Relaxed structures: Fe2BiO

In Fe2BiO, every Bi atom was replaced by As, In, Sb or La. Each began in the structure of Fe2BiO, and the atoms and the lattice relaxed within its symmetry.

Fe2SbO (I41/amd), held on the lattice of Fe2BiO, spin-polarized, relaxed in PBEsol (VASP):
{"group": "I4_1/amd", "origin": 2, "cell": {"a": 4.703, "c": 11.539}, "sites": [["Fe", "8d", 0, 0, 0.5], ["O", "4b", 0, 0.25, 0.375], ["Sb", "4a", 0, 0.25, 0.875]]}
